Crystal record: CoPd2InSb (P-6m2)

CoPd2InSb was built from CoNi2InSb (P-6m2; itself made from Ni3InSb by substitution) by replacing Ni by Pd.

PBEsol: plane-wave DFT (VASP), gave the structure
PET-OMat-S: machine-learned potential, relaxed for itself
r2SCAN: meta-GGA DFT (VASP), at the PBEsol geometry
GAM: plane-wave DFT (VASP), at the PBEsol geometry

Computing times, on virtual CPUs of a shared Intel Xeon server
Method | k-points | One run
PBEsol (VASP) | 10×10×7 | not given
GAM (VASP) | 10×10×7 | not given
r2SCAN (VASP) | 10×10×7 | not given
RPA@r2SCAN (VASP) | n/a | not given
PET-OMat-S | n/a | under 1 s on 1 CPU
PBEsol+DMFT (w2dynamics) | 10×10×6 | 10 min on 8 CPUs
One run is the wall time to compute the 5-atom cell from scratch, at fixed geometry with those k-points, plus any analysis of its bands, orbitals and charges, which differs between methods. The RPA's time for a cell covers about twenty starts of its program, on the primitive cell and several k-meshes, which count as one run. DMFT's k-points and times are for primitive cells, which can have fewer atoms, and one run covers its bands and all the iterations of its loop.

GAM is a nonseparable gradient functional of the Minnesota family, made for molecules, including those with transition metals. The density of states is a broadened average over interpolated bands, and can be 20% or more from the value at the Fermi level itself. The spins were started parallel, and another order may lie lower.

Property | Method and value
Formation energy (eV/atom) | PBEsol gives −0.294, PET-OMat-S gives −0.272
Spin moment per atom (μB) | PBEsol gives 0.05, r2SCAN gives 0.17, GAM gives 0.16
Volume per atom (Å³) | PBEsol gives 17.01, PET-OMat-S gives 17.83
Bulk modulus (GPa) | PET-OMat-S gives 119
Density of states within 0.4 eV of E_F (states/eV per atom) | PBEsol gives 0.71, r2SCAN gives 0.66, GAM gives 0.69

It has no band gap in PBEsol, and the states at the Fermi level are mainly Co d and Pd d. With 14×14×10 k-points in place of 10×10×7, PBEsol gives a spin moment per atom of 0.08 μB. The hybrid HSE06 in the program VASP has no result, as it failed a test of convergence. Dynamical mean-field theory (PBEsol+DMFT in w2dynamics; U = 7.3 eV and J = 0.88 eV on Co d; U = 5.1 eV and J = 0.7 eV on Pd d; a static U of 2 eV on Sb p) describes the paramagnet at 600 K. Such results depend on U and J, and some true Mott insulators stay metals. The paramagnet is a Fermi liquid. It has a mass enhancement of 1.4 and no large unscreened d moment.

At 0 K, PET-OMat-S finds no imaginary vibration in a supercell of 40 atoms. The RPA's numerical error is about 5 meV per atom in a crystal with a clear gap and 15 in one without, or at times three times that, so it doesn't resolve smaller differences. Its formation energies count from magnetic elements whose own energies can be 0.1 to 0.2 eV per atom off. In RPA@r2SCAN (VASP), at the PBEsol geometry and so with some strain energy, this crystal's formation energy from the elements is −0.265 eV/atom.

{"space_group": "P-6m2 (No. 187)", "abc_angstrom": [4.245, 4.245, 5.45], "angles": [90, 90, 120], "sites": [["Co", "1f", 0.6667, 0.3333, 0.5], ["Pd", "2g", 0, 0, 0.252], ["In", "1e", 0.6667, 0.3333, 0], ["Sb", "1d", 0.3333, 0.6667, 0.5]]}